ScTiCo4 (F-43m)

This crystal was built from ScZrCo4 (F-43m; itself made from ScIr2 by substitution) by replacing Zr by Ti.

Method
VASP relaxed the cell in PBEsol, with PBE PAW potentials (Sc_sv, Ti_sv, Co), a 450 eV cutoff, Gaussian smearing of 0.1 eV. A copy was also relaxed with the machine-learned potential SevenNet-0.

Computing times, on virtual CPUs of a shared server
Method | k-points | One run
PBEsol (VASP) | 9×9×9 | 46 s on 1 CPU
r2SCAN (VASP) | 9×9×9 | 4.5 min on 1 CPU
SevenNet-0 | n/a | under 1 s on 1 CPU
One run is the wall time to compute the 6-atom cell from scratch, at fixed geometry with those k-points, plus any analysis of its bands, orbitals and charges, which differs between methods.

The density of states is a broadened average over interpolated bands, and can be 20% or more from the value at the Fermi level itself. The properties listed below are for a state with no moment on Co.

Structure
The crystal is cubic, F-43m (No. 216), with a = 6.641 Å. Its sites are Sc 4d (1/4, 1/4, 3/4); Co 16e (0.125, 0.125, 0.375); Ti 4a (0, 0, 0).

Stability
At 0 K, SevenNet-0 finds no imaginary vibration in a supercell of 48 atoms.

Properties
Formation energy (eV/atom): PBEsol gives −0.346, SevenNet-0 gives −0.358
Volume per atom (Å³): PBEsol gives 12.20, SevenNet-0 gives 12.81
Bulk modulus (GPa): SevenNet-0 gives 162
Density of states at E_F (states/eV per atom): PBEsol gives 1.08

It has no band gap in PBEsol, and the states at the Fermi level are mainly Co d.